Relaxed structures: Mn3PtNi2Sb3

In Mn3PtNi2Sb3, every Ni atom was replaced by Co, Cu, Ru or Au. Each began in the structure of Mn3PtNi2Sb3, and the atoms and the lattice relaxed within its symmetry.

Mn3PtAu2Sb3 (P3m1), held on the lattice of Mn3PtNi2Sb3, spin-polarized, relaxed in PBEsol (VASP):
{"group": "P3m1", "cell": {"a": 4.184, "c": 10.326}, "sites": [["Au", "1b", "1/3", "2/3", 0.0048], ["Au", "1c", "2/3", "1/3", 0.6643], ["Mn", "1a", 0, 0, 0.0865], ["Mn", "1b", "1/3", "2/3", 0.7529], ["Mn", "1c", "2/3", "1/3", 0.4135], ["Pt", "1a", 0, 0, 0.3311], ["Sb", "1a", 0, 0, 0.5769], ["Sb", "1b", "1/3", "2/3", 0.2552], ["Sb", "1c", "2/3", "1/3", 0.9149]]}
